Relaxed structures: Cr2Mn3Al

Films of Cr2Mn3Al were cut with (110) or (101) faces. Each has the bulk's composition, and bare surfaces. Indices refer to the conventional cell of the ordered crystal (P4/mmm). On the cubic axes of the simpler crystal in which Al and Cr aren't told apart, (110) is of the type {110} and (101) is of the type {310}. The in-plane lattice was held at the bulk's, and all atoms relaxed.

The (101) surface of Cr2Mn3Al (P4/mmm), 10.6 Å film, spin-polarized, relaxed in PBEsol (doubtful):
24
Lattice="8.9554 0 0 0 2.7964 0 0 0 22.7345" pbc="T T F"
Cr 1.302 0 6.511
Mn 6.088 1.398 6.486
Al 4.056 0 7.26
Mn 8.601 1.398 7.313
Mn 2.161 1.398 8.208
Cr 6.743 0 8.268
Cr 0.477 0 9.177
Mn 5.082 1.398 9.186
Al 3.18 0 10.03
Mn 7.637 1.398 10.04
Cr 5.855 0 10.915
Mn 1.251 1.398 10.875
Cr 8.563 0 11.819
Mn 4.211 1.398 11.859
Al 2.283 0 12.705
Mn 6.781 1.398 12.694
Mn 0.381 1.398 13.548
Cr 4.985 0 13.557
Cr 7.675 0 14.467
Mn 3.301 1.398 14.526
Mn 5.816 1.398 15.422
Al 1.407 0 15.474
Cr 4.16 0 16.223
Mn 8.329 1.398 16.249
